Orthorhombic Co6PAs3 from first principles

The starting structure is that of Mn3As2 (Cmc21), with Mn replaced by Co, and the As on one of its sites replaced by P.

VASP relaxed the atoms and the lattice in PBE, with PBE PAW potentials (P, Co, As), a 520 eV cutoff, Gaussian smearing of 0.1 eV and 8×8×2 k-points along the computed cell's own vectors. The spins are collinear and spin–orbit coupling is left out, so no moment has an orbital part. An atom's moment is the part within a sphere round it, so the atoms' moments needn't add up to the cell's. In a test, such moments on V to Ni lay typically 0.2 to 0.4 μB from measured ordered moments. In a test, a search of spin orders like the one below ended with antiparallel spins for three in four known antiferromagnets, and with parallel ones for seven in eight ferromagnets.

Computing times, on virtual CPUs of a shared Intel Xeon server
Method | k-points | Work | Runs | Total CPU time
PBE (VASP) | 8×8×2 | 1 cell of 20 atoms, relaxed | 5 | 5 h
A total includes any relaxation, mostly from another method's geometry, and further runs for band edges, spin states, other properties or references, whose cells and meshes can differ.

The PBE formation energy is against the pure elements, each relaxed by the same method, and has no fitted corrections. In a test on known compounds, such values lay typically 0.05 eV per atom from measured enthalpies, and over 0.18 in one case of ten. It doesn't show whether the crystal is stable against other compounds.

Net spin moment of the 20-atom cell: PBE gives 2.51 μB
Formation energy: PBE gives −0.241 eV/atom
Volume: PBE gives 12.31 Å³ per atom

In PBE the state given has parallel spins, and no gap or one of under 0.1 eV. Its spins started with sizes of 2.5 μB on Co. The crystal was first relaxed from a start with parallel spins, and one other pattern of signs was then tried at that geometry. The first state is the one given. The other had antiparallel spins that cancel, and lay within 1 meV per atom of Co of it, above or below. So small a difference leaves the true order open. The relaxation kept the symmetry of the atoms and their starting spins. Any distortions of under 0.02 Å were then averaged out.

The crystal is orthorhombic (Cmc21). Its 20-atom cell in JSON:
{"lattice_angstrom": [[-3.4776, 0.0, 0.0], [-1.7388, 5.9445, 0.0], [0.0, 0.0, -11.9129]], "species": ["P", "P", "Co", "Co", "Co", "Co", "Co", "Co", "Co", "Co", "Co", "Co", "Co", "Co", "As", "As", "As", "As", "As", "As"], "fractional": [[0.5999, 0.8002, 0.2663], [0.4001, 0.1998, 0.7663], [0.8387, 0.3227, 0.8738], [0.4553, 0.0895, 0.131], [0.0338, 0.9323, 0.813], [0.7815, 0.437, 0.1757], [0.6462, 0.7076, 0.9886], [0.2185, 0.563, 0.6757], [0.8766, 0.2467, 0.6574], [0.3538, 0.2924, 0.4886], [0.1613, 0.6773, 0.3738], [0.9662, 0.0677, 0.313], [0.1234, 0.7533, 0.1574], [0.5447, 0.9105, 0.631], [0.7202, 0.5595, 0.5228], [0.2798, 0.4405, 0.0228], [0.6626, 0.6748, 0.7964], [0.9956, 0.0087, 0.0051], [0.3374, 0.3252, 0.2964], [0.0044, 0.9913, 0.5051]]}

Spin moments in μB, in the same order of atoms:
PBE: 0.00 0.00 −0.05 0.25 0.12 0.60 0.20 0.60 0.15 0.20 −0.05 0.12 0.15 0.25 0.00 0.00 0.00 0.00 0.00 0.00